Relaxed structures: Ba2BiNbO6

Hydrostatic pressure was applied to Ba2BiNbO6. The atoms and the lattice relaxed at each pressure.

Ba2BiNbO6 (P4/mmm), at 4 GPa, relaxed in PBE (GPAW):
{"group": "P4/mmm", "cell": {"a": 4.282, "c": 8.544}, "sites": [["Ba", "2h", 0.5, 0.5, 0.2524], ["Bi", "1a", 0, 0, 0], ["Nb", "1b", 0, 0, 0.5], ["O", "2e", 0, 0.5, 0.5], ["O", "2f", 0, 0.5, 0], ["O", "2g", 0, 0, 0.2759]]}

Ba2BiNbO6 (P4/mmm), at 8 GPa, relaxed in PBE (GPAW):
{"group": "P4/mmm", "cell": {"a": 4.243, "c": 8.456}, "sites": [["Ba", "2h", 0.5, 0.5, 0.2526], ["Bi", "1a", 0, 0, 0], ["Nb", "1b", 0, 0, 0.5], ["O", "2e", 0, 0.5, 0.5], ["O", "2f", 0, 0.5, 0], ["O", "2g", 0, 0, 0.2742]]}

Ba2BiNbO6 (P4/mmm), at 12 GPa, relaxed in PBE (GPAW):
{"group": "P4/mmm", "cell": {"a": 4.208, "c": 8.378}, "sites": [["Ba", "2h", 0.5, 0.5, 0.2533], ["Bi", "1a", 0, 0, 0], ["Nb", "1b", 0, 0, 0.5], ["O", "2e", 0, 0.5, 0.5], ["O", "2f", 0, 0.5, 0], ["O", "2g", 0, 0, 0.2728]]}

Ba2BiNbO6 (P4/mmm), at 16 GPa, relaxed in PBE (GPAW):
{"group": "P4/mmm", "cell": {"a": 4.176, "c": 8.31}, "sites": [["Ba", "2h", 0.5, 0.5, 0.2539], ["Bi", "1a", 0, 0, 0], ["Nb", "1b", 0, 0, 0.5], ["O", "2e", 0, 0.5, 0.5], ["O", "2f", 0, 0.5, 0], ["O", "2g", 0, 0, 0.2715]]}
